Relaxed structures: Ca2Pt3O8

One point defect at a time was put into Ca2Pt3O8: Ca vacancy; Cu interstitial. The perfect cell has 26 atoms. Its lattice was held, and the atoms relaxed.

Ca2Pt3O8 (R-3m), relaxed in PBE (Quantum ESPRESSO):
{"group": "R-3m", "cell": {"a": 6.293, "c": 15.437}, "sites": [["Ca", "6c", 0, 0, 0.1447], ["O", "6c", 0, 0, 0.3952], ["O", "18h", 0.0361, 0.5181, 0.4047], ["Pt", "9e", 0, 0.5, 0]]}

A neutral Ca vacancy in Ca2Pt3O8 (R-3m), 26-atom cell, spin-polarized, relaxed in PBE (Quantum ESPRESSO):
{"group": "R3m", "cell": {"a": 6.293, "c": 30.873}, "sites": [["Ca", "3a", 0, 0, 0.0721], ["Ca", "3a", 0, 0, 0.4291], ["Ca", "3a", 0, 0, 0.9244], ["O", "3a", 0, 0, 0.197], ["O", "3a", 0, 0, 0.3028], ["O", "3a", 0, 0, 0.6987], ["O", "3a", 0, 0, 0.8006], ["O", "9b", 0.024, 0.512, 0.3022], ["O", "9b", 0.0384, 0.5192, 0.7972], ["O", "9b", 0.1857, 0.3715, 0.5327], ["O", "9b", 0.1857, 0.3715, 0.0358], ["Pt", "9b", 0.0023, 0.5012, 0.4993], ["Pt", "9b", 0.1675, 0.335, 0.3337]]}

A neutral Cu interstitial in Ca2Pt3O8 (R-3m), 26-atom cell, relaxed in PBE (Quantum ESPRESSO):
{"group": "R-3m", "cell": {"a": 6.293, "c": 30.873}, "sites": [["Ca", "6c", 0, 0, 0.1778], ["Ca", "6c", 0, 0, 0.3225], ["Cu", "3a", 0, 0, 0], ["O", "6c", 0, 0, 0.0567], ["O", "6c", 0, 0, 0.4509], ["O", "18h", 0.0359, 0.5179, 0.546], ["O", "18h", 0.0362, 0.5181, 0.049], ["Pt", "18h", 0.0048, 0.5024, 0.2475]]}
